Relaxed structures: NbW3S6Se2

In NbW3S6Se2, every W atom was replaced by Mo or Re. Each began in the structure of NbW3S6Se2, and the atoms and the lattice relaxed within its symmetry.

NbW3S6Se2 (P3m1), relaxed in PBE+D3(BJ) (VASP):
{"group": "P3m1", "cell": {"a": 3.221, "c": 24.358}, "sites": [["Nb", "1b", "1/3", "2/3", 0.3743], ["S", "1b", "1/3", "2/3", 0.1923], ["S", "1b", "1/3", "2/3", 0.6912], ["S", "1c", "2/3", "1/3", 0.3091], ["S", "1c", "2/3", "1/3", 0.4398], ["S", "1c", "2/3", "1/3", 0.8096], ["S", "1c", "2/3", "1/3", 0.9369], ["Se", "1b", "1/3", "2/3", 0.0587], ["Se", "1b", "1/3", "2/3", 0.5575], ["W", "1b", "1/3", "2/3", 0.8732], ["W", "1c", "2/3", "1/3", 0.1293], ["W", "1c", "2/3", "1/3", 0.6282]]}
